Relaxed structures: YC2

In YC2, one C atom in 16 was replaced by N, O or Si. All runs used one cell of 24 atoms, in which the atoms and the lattice relaxed.

YC2 (I4/mmm), relaxed in r2SCAN+rVV10 (our DFT code):
{"group": "I4/mmm", "cell": {"a": 3.66, "c": 6.181}, "sites": [["C", "4e", 0, 0, 0.3954], ["Y", "2a", 0, 0, 0]]}

N substituting for C in YC2 (I4/mmm), 1 in 16, relaxed in r2SCAN (our DFT code):
{"group": "I4mm", "cell": {"a": 7.332, "c": 12.331}, "sites": [["C", "2a", 0, 0, 0.1972], ["C", "2a", 0, 0, 0.3012], ["C", "2a", 0, 0, 0.6983], ["C", "4b", 0, 0.5, 0.1977], ["C", "4b", 0, 0.5, 0.3025], ["C", "8c", 0.2483, 0.2483, 0.0523], ["C", "8c", 0.2496, 0.2496, 0.4476], ["N", "2a", 0, 0, 0.8036], ["Y", "2a", 0, 0, 0.5077], ["Y", "2a", 0, 0, 0.9944], ["Y", "4b", 0, 0.5, 0.0003], ["Y", "8c", 0.2449, 0.2449, 0.7493]]}

N substituting for C in YC2 (I4/mmm), 1 in 16, relaxed in PBEsol (Quantum ESPRESSO):
{"group": "I4mm", "cell": {"a": 7.224, "c": 12.258}, "sites": [["C", "2a", 0, 0, 0.1958], ["C", "2a", 0, 0, 0.3016], ["C", "2a", 0, 0, 0.6974], ["C", "4b", 0, 0.5, 0.1973], ["C", "4b", 0, 0.5, 0.3036], ["C", "8c", 0.2486, 0.2486, 0.0532], ["C", "8c", 0.2494, 0.2494, 0.447], ["N", "2a", 0, 0, 0.8029], ["Y", "2a", 0, 0, 0.5052], ["Y", "2a", 0, 0, 0.9951], ["Y", "4b", 0, 0.5, 0.0006], ["Y", "8c", 0.2469, 0.2469, 0.7495]]}

N substituting for C in YC2 (I4/mmm), 1 in 16, relaxed in r2SCAN+rVV10 (our DFT code):
{"group": "I4mm", "cell": {"a": 7.303, "c": 12.315}, "sites": [["C", "2a", 0, 0, 0.1968], ["C", "2a", 0, 0, 0.301], ["C", "2a", 0, 0, 0.6979], ["C", "4b", 0, 0.5, 0.1979], ["C", "4b", 0, 0.5, 0.3029], ["C", "8c", 0.2483, 0.2483, 0.0524], ["C", "8c", 0.2495, 0.2495, 0.4475], ["N", "2a", 0, 0, 0.8033], ["Y", "2a", 0, 0, 0.5069], ["Y", "2a", 0, 0, 0.9943], ["Y", "4b", 0, 0.5, 0.0006], ["Y", "8c", 0.2452, 0.2452, 0.7493]]}

N substituting for C in YC2 (I4/mmm), 1 in 16, relaxed in HSE06 (our DFT code):
{"group": "I4mm", "cell": {"a": 7.32, "c": 12.286}, "sites": [["C", "2a", 0, 0, 0.1974], ["C", "2a", 0, 0, 0.3009], ["C", "2a", 0, 0, 0.698], ["C", "4b", 0, 0.5, 0.1979], ["C", "4b", 0, 0.5, 0.3026], ["C", "8c", 0.2477, 0.2477, 0.0521], ["C", "8c", 0.2491, 0.2491, 0.4476], ["N", "2a", 0, 0, 0.8047], ["Y", "2a", 0, 0, 0.5104], ["Y", "2a", 0, 0, 0.9914], ["Y", "4b", 0, 0.5, 0.0005], ["Y", "8c", 0.2417, 0.2417, 0.7491]]}

O substituting for C in YC2 (I4/mmm), 1 in 16, relaxed in r2SCAN (our DFT code) (doubtful):
24
Lattice="0 -7.3806 -0.2319 -7.3391 0 0 3.6695 -3.8889 -6.2924" pbc="T T T"
Y -3.684 -7.563 -6.34
Y -0.014 -3.898 -6.229
C -1.912 -9.432 -5.76
C 1.883 -9.432 -5.76
C -1.831 -5.678 -5.649
C 1.802 -5.678 -5.649
C -0.014 -7.454 -4.07
O -3.684 -4.303 -4.016
C -3.684 -7.48 -3.898
C -0.014 -3.764 -3.776
Y -5.45 -5.512 -3.201
Y -1.917 -5.512 -3.201
Y -5.503 -1.907 -3.041
Y -1.865 -1.907 -3.041
C -0.014 -7.411 -2.781
C -3.684 -3.665 -2.74
C -3.684 -7.39 -2.614
C -0.014 -3.714 -2.489
C -5.528 -5.579 -0.751
C -1.84 -5.579 -0.751
C -5.51 -1.884 -0.644
C -1.858 -1.884 -0.644
Y -0.014 -7.429 -0.316
Y -3.684 -3.671 -0.336

O substituting for C in YC2 (I4/mmm), 1 in 16, relaxed in PBEsol (Quantum ESPRESSO):
24
Lattice="0 -7.2563 -0.268 -7.2302 0 0 3.6151 -3.8548 -6.2694" pbc="T T T"
Y -3.629 -7.475 -6.34
Y -0.014 -3.862 -6.208
C -1.859 -9.283 -5.762
C 1.831 -9.283 -5.762
C -1.812 -5.622 -5.629
C 1.784 -5.622 -5.629
C -0.014 -7.337 -4.095
O -3.629 -4.149 -3.994
C -3.629 -7.379 -3.922
C -0.014 -3.73 -3.785
Y -5.39 -5.466 -3.205
Y -1.868 -5.466 -3.205
Y -5.438 -1.889 -3.04
Y -1.821 -1.889 -3.04
C -0.014 -7.299 -2.792
C -3.629 -3.651 -2.697
C -3.629 -7.283 -2.626
C -0.014 -3.669 -2.485
C -5.451 -5.492 -0.788
C -1.808 -5.492 -0.788
C -5.435 -1.85 -0.658
C -1.824 -1.85 -0.658
Y -0.014 -7.298 -0.369
Y -3.629 -3.611 -0.342

O substituting for C in YC2 (I4/mmm), 1 in 16, relaxed in r2SCAN+rVV10 (our DFT code):
24
Lattice="0 -7.349 -0.2392 -7.3104 0 0 3.6552 -3.8786 -6.2871" pbc="T T T"
Y -3.669 -7.538 -6.341
Y -0.014 -3.888 -6.223
C -1.901 -9.395 -5.759
C 1.873 -9.395 -5.759
C -1.823 -5.663 -5.644
C 1.795 -5.663 -5.644
C -0.014 -7.425 -4.076
O -3.669 -4.278 -4.015
C -3.669 -7.451 -3.902
C -0.014 -3.753 -3.777
Y -5.433 -5.496 -3.2
Y -1.906 -5.496 -3.2
Y -5.485 -1.902 -3.04
Y -1.854 -1.902 -3.04
C -0.014 -7.38 -2.785
C -3.669 -3.656 -2.735
C -3.669 -7.361 -2.618
C -0.014 -3.7 -2.488
C -5.508 -5.556 -0.757
C -1.831 -5.556 -0.757
C -5.49 -1.875 -0.645
C -1.849 -1.875 -0.645
Y -0.014 -7.391 -0.327
Y -3.669 -3.659 -0.337

O substituting for C in YC2 (I4/mmm), 1 in 16, relaxed in HSE06 (our DFT code):
24
Lattice="0 -7.3722 -0.2242 -7.3299 0 0 3.665 -3.8787 -6.2689" pbc="T T T"
Y -3.679 -7.534 -6.317
Y -0.014 -3.903 -6.209
C -1.917 -9.426 -5.725
C 1.888 -9.426 -5.725
C -1.822 -5.672 -5.615
C 1.793 -5.672 -5.615
C -0.014 -7.447 -4.067
O -3.679 -4.325 -4.012
C -3.679 -7.465 -3.88
C -0.014 -3.743 -3.762
Y -5.433 -5.485 -3.181
Y -1.925 -5.485 -3.181
Y -5.491 -1.897 -3.012
Y -1.867 -1.897 -3.012
C -0.014 -7.394 -2.784
C -3.679 -3.664 -2.749
C -3.679 -7.377 -2.602
C -0.014 -3.703 -2.479
C -5.524 -5.57 -0.732
C -1.834 -5.57 -0.732
C -5.5 -1.879 -0.63
C -1.858 -1.879 -0.63
Y -3.679 -3.666 -0.369
Y -0.014 -0.059 -0.088

Si substituting for C in YC2 (I4/mmm), 1 in 16, relaxed in r2SCAN (our DFT code):
{"group": "I4mm", "cell": {"a": 7.359, "c": 12.655}, "sites": [["C", "2a", 0, 0, 0.2252], ["C", "2a", 0, 0, 0.3272], ["C", "2a", 0, 0, 0.7059], ["C", "4b", 0, 0.5, 0.1891], ["C", "4b", 0, 0.5, 0.2915], ["C", "8c", 0.2414, 0.2414, 0.9404], ["C", "8c", 0.2465, 0.2465, 0.0432], ["Si", "2a", 0, 0, 0.8424], ["Y", "2a", 0, 0, 0.0448], ["Y", "2a", 0, 0, 0.5172], ["Y", "4b", 0, 0.5, 0.4899], ["Y", "8c", 0.2496, 0.2496, 0.2405]]}

Si substituting for C in YC2 (I4/mmm), 1 in 16, relaxed in PBEsol (Quantum ESPRESSO) (doubtful: this method may have relaxed the cell to another structure than the given one):
{"group": "I4mm", "cell": {"a": 7.188, "c": 12.552}, "sites": [["C", "2a", 0, 0, 0.2391], ["C", "2a", 0, 0, 0.3418], ["C", "2a", 0, 0, 0.7243], ["C", "4b", 0, 0.5, 0.1897], ["C", "4b", 0, 0.5, 0.2939], ["C", "8c", 0.195, 0.195, 0.9322], ["C", "8c", 0.2422, 0.2422, 0.0315], ["Si", "2a", 0, 0, 0.8656], ["Y", "2a", 0, 0, 0.0618], ["Y", "2a", 0, 0, 0.5304], ["Y", "4b", 0, 0.5, 0.4925], ["Y", "8c", 0.2459, 0.2459, 0.7325]]}

Si substituting for C in YC2 (I4/mmm), 1 in 16, relaxed in r2SCAN+rVV10 (our DFT code):
{"group": "I4mm", "cell": {"a": 7.328, "c": 12.639}, "sites": [["C", "2a", 0, 0, 0.2255], ["C", "2a", 0, 0, 0.3277], ["C", "2a", 0, 0, 0.7066], ["C", "4b", 0, 0.5, 0.189], ["C", "4b", 0, 0.5, 0.2915], ["C", "8c", 0.2407, 0.2407, 0.94], ["C", "8c", 0.2466, 0.2466, 0.0431], ["Si", "2a", 0, 0, 0.8432], ["Y", "2a", 0, 0, 0.0454], ["Y", "2a", 0, 0, 0.5173], ["Y", "4b", 0, 0.5, 0.4899], ["Y", "8c", 0.2495, 0.2495, 0.2403]]}

Si substituting for C in YC2 (I4/mmm), 1 in 16, relaxed in HSE06 (our DFT code):
{"group": "I4mm", "cell": {"a": 7.34, "c": 12.609}, "sites": [["C", "2a", 0, 0, 0.2263], ["C", "2a", 0, 0, 0.3282], ["C", "2a", 0, 0, 0.7067], ["C", "4b", 0, 0.5, 0.1889], ["C", "4b", 0, 0.5, 0.2912], ["C", "8c", 0.2407, 0.2407, 0.94], ["C", "8c", 0.2465, 0.2465, 0.0428], ["Si", "2a", 0, 0, 0.8433], ["Y", "2a", 0, 0, 0.0456], ["Y", "2a", 0, 0, 0.5186], ["Y", "4b", 0, 0.5, 0.4898], ["Y", "8c", 0.25, 0.25, 0.74]]}
